Monoclinic CsRbH2S2 from first principles

CsRbH2S2 was modelled from CsRbH2Se2 (Pm) by replacing Se by S.

How was it computed?
We optimised the atoms and lattice with plane-wave r2SCAN in our DFT code, keeping the symmetry. We then ran the hybrid HSE06 (VASP) on the result. For comparison we relaxed it with PBEsol (our DFT code).

Computing times, on virtual CPUs of a shared Intel Xeon server
Method | k-points | One run
r2SCAN (our DFT code) | 5×4×3 | 76 s on 1 CPU
PBEsol (our DFT code) | 5×4×3 | 45 s on 1 CPU
r2SCAN+SOC (our DFT code) | 5×4×3 | 2.4 min on 1 CPU
DD-PBE0 (VASP) | 3×3×2 | not given
HSE06 (VASP) | 3×3×2 | not given
RPA@r2SCAN (VASP) | n/a | not given
HSE06+BSE (VASP) | 5×5×4 | not given
One run is the wall time to compute the 6-atom cell from scratch, at fixed geometry with those k-points, plus any analysis of its bands, orbitals and charges, which differs between methods. One run of DD-PBE0 (VASP) leaves out the run for its permittivity. Semilocal runs correct the energies, forces and stresses of HSE06 (VASP) for a coarse k-mesh, and a single run's time leaves them out. The time of a method with +BSE in its name includes its semilocal bands and screening, but not the run whose gap it borrows. The RPA's time for a cell covers about twenty starts of its program, on the primitive cell and several k-meshes, which count as one run.

The formation energy's elemental references include the S8 molecule. The HSE06 k-mesh is coarse, which can put its gap about 0.05 eV off.

What does the calculation predict?
Property | r2SCAN | HSE06 | PBEsol
Band gap (eV) | 3.60 | 4.20 | 3.02
Formation energy (eV/atom) | −0.921 | n/a | −0.800
Volume per atom (Å³) | 29.07 | n/a | 27.67
Mean static permittivity | 6.5 | n/a | n/a
Harmonic-mean electron mass (m_e) | 0.412 | 0.394 | 0.382

In r2SCAN the gap is direct; the valence edge is mainly S p; the conduction edge is mainly Rb s and S s. The hybrid DD-PBE0 in the program VASP disagrees on the band gap, giving 5.82 eV. LDA in the program GPAW has no result, as its relaxation didn't settle in 14 steps. Excitons were added by the Bethe-Salpeter equation (HSE06+BSE, in VASP), on r2SCAN bands moved rigidly to the gap of HSE06. In tests, such excitons' binding energies lay 10 to 90% above those of published calculations. The ions are held still. In a polar crystal their screening weakens the real binding, at times severalfold if it is well under 1 eV. The equation's k-mesh and limited bands can put its refractive index 5% off, or 10% near the absorption edge. HSE06's gap is often 1 to 3 eV too narrow in a wide-gap crystal, and about 1 eV in a thin film, which puts the excitons too low by as much, and an index up to 15% too high. In HSE06+BSE, the lowest direct exciton's binding energy is 1.21 eV, the lowest bright exciton's energy is 3.06 eV and the mean refractive index at 589 nm is 1.90. The binding energy counts from the smallest direct gap, and that exciton is dark or weak. The cohesive energies that follow leave out zero-point motion and spin-orbit coupling. Auxiliary-field quantum Monte Carlo (AFQMC, in our DFT code with VASP) gives a cohesive energy of 2.99 ± 0.05 eV/atom at the r2SCAN geometry, while PBEsol gives 2.95, r2SCAN gives 2.90, Hartree-Fock gives 2.01 and the RPA on Hartree-Fock's orbitals gives 2.77.

What is known of its stability?
At 0 K, r2SCAN finds no imaginary vibration at the zone centre, though PBEsol finds it unstable against strain. The RPA's numerical error is about 5 meV per atom in a crystal with a clear gap and 15 in one without, or at times three times that, so it doesn't resolve smaller differences. In RPA@r2SCAN (VASP), at the r2SCAN geometry, this crystal's formation energy from the elements is −0.971 eV/atom.

Where are the atoms?
The crystal is monoclinic (Pm). Its primitive cell in extended XYZ format, in Å:
6
Lattice="4.7443 0 0.0786 0 5.2806 0 -1.5525 0 6.9365" pbc="T T T"
H 2.951 0 2.514
H 3.416 2.64 1.12
S 3.835 0 3.527
S 2.424 2.64 0.213
Rb 1.436 2.64 3.624
Cs -1.438 0 6.899